Orthorhombic Cd2InPN4 from first principles

This crystal was derived from Zn2InPN4 (Pmn21) by replacing Zn by Cd.

r2SCAN: meta-GGA DFT (our DFT code), gave the structure
HSE06: hybrid DFT (VASP), at the r2SCAN geometry
PBEsol: plane-wave DFT (our DFT code), relaxed for itself

Computing times, on virtual CPUs of a shared AMD EPYC server
Method | k-points | One run
r2SCAN (our DFT code) | 4×5×5 | 1.7 min on 1 CPU
PBEsol (our DFT code) | 4×5×5 | 68 s on 1 CPU
r2SCAN+D4 (our DFT code) | 4×5×5 | 66 s on 1 CPU
TASK (VASP) | 4×5×5 | not given
HISS (our DFT code) | 2×3×3 | 1.7 min on 1 CPU
HSE06 (VASP) | 2×3×3 | not given
One run is the wall time to compute the 16-atom cell from scratch, at fixed geometry with those k-points, plus any analysis of its bands, orbitals and charges, which differs between methods.

The formation energy's elemental references include orthorhombic P.

The crystal is orthorhombic (Pmn21). Its primitive cell in fractional coordinates:
a, b, c = 6.474, 6.011, 5.51 Å; α, β, γ = 90°, 90°, 90°
N 0 0.5847 0.1127
N 0.5 0.4153 0.6127
N 0 0.335 0.7007
N 0.5 0.665 0.2007
N 0.2114 0.1938 0.094
N 0.2886 0.8062 0.594
N 0.7886 0.1938 0.094
N 0.7114 0.8062 0.594
P 0 0.3296 0.999
P 0.5 0.6704 0.499
Cd 0.2452 0.8347 0.0004
Cd 0.2548 0.1653 0.5004
Cd 0.7548 0.8347 0.0004
Cd 0.7452 0.1653 0.5004
In 0 0.6365 0.5003
In 0.5 0.3635 0.0003

Band gap (eV): r2SCAN gives 0.57, HSE06 gives 1.47, PBEsol gives 0.29
Formation energy (eV/atom): r2SCAN gives −0.206, PBEsol gives −0.146
Volume per atom (Å³): r2SCAN gives 13.40, PBEsol gives 13.26
Bulk modulus (GPa): PBEsol gives 152
Harmonic-mean electron mass (m_e): r2SCAN gives 0.195
Harmonic-mean hole mass (m_e): r2SCAN gives 1.09

In r2SCAN the gap is direct; the valence edge is mainly N p; the conduction edge is mainly N s and Cd s. The hybrid HISS in our DFT code disagrees on the band gap, giving 2.17 eV.

At 0 K, r2SCAN finds no imaginary vibration at the zone centre.